V3Rh3Co2 (Immm)

The starting structure is a calculated one from the Alexandria database (agm003329040).

Structure relaxed by PBEsol in the program VASP. Also run on that structure: r2SCAN (VASP). Relaxed separately: the machine-learned potential PET-OMat-S.

Computing times, on virtual CPUs of a shared Intel Xeon server
Method | k-points | One run
PBEsol (VASP) | 10×10×10 | not given
r2SCAN (VASP) | 10×10×10 | not given
PET-OMat-S | n/a | under 1 s on 1 CPU
PBEsol+DMFT (w2dynamics) | 10×10×10 | 15 min on 16 CPUs
One run is the wall time to compute the 8-atom cell from scratch, at fixed geometry with those k-points, plus any analysis of its bands, orbitals and charges, which differs between methods. DMFT's k-points and times are for primitive cells, which can have fewer atoms, and one run covers its bands and all the iterations of its loop.

The density of states is a broadened average over interpolated bands, and can be 20% or more from the value at the Fermi level itself. The spins were started parallel, and another order may lie lower.

The crystal is orthorhombic (Immm). Its primitive cell in POSCAR format:
V3Rh3Co2
1.0
-3.5564 0 0
0 3.7047 0
1.7782 -1.8523 -7.5044
V Co Rh
3 2 3
Direct
0 0 0
0.1395 0.6395 0.279
0.8605 0.3605 0.721
0.7487 0.7487 0.4974
0.2513 0.2513 0.5026
0.5 0.5 0
0.3711 0.8711 0.7422
0.6289 0.1289 0.2578

Property | PBEsol | PET-OMat-S | r2SCAN
Formation energy (eV/atom) | −0.284 | −0.265 | n/a
Spin moment per atom (μB) | 0.09 | n/a | 0.30
Volume per atom (Å³) | 12.36 | 12.86 | n/a
Bulk modulus (GPa) | n/a | 214 | n/a
Density of states at E_F (states/eV per atom) | 1.12 | n/a | 0.94

It has no band gap in PBEsol, and the states at the Fermi level are mainly V d, Co d and Rh d. Dynamical mean-field theory (PBEsol+DMFT in w2dynamics; U = 7.3 eV and J = 0.88 eV on Co d; U = 4.5 eV and J = 0.67 eV on Rh d; U = 4.9 eV and J = 0.64 eV on V d) describes the paramagnet at 600 K. Such results depend on U and J. The paramagnet is a Fermi liquid. It has a mass enhancement of 1.5 and no large unscreened d moment.

At 0 K, PET-OMat-S finds it unstable, with imaginary vibration in a supercell of 32 atoms (down to 68i cm⁻¹).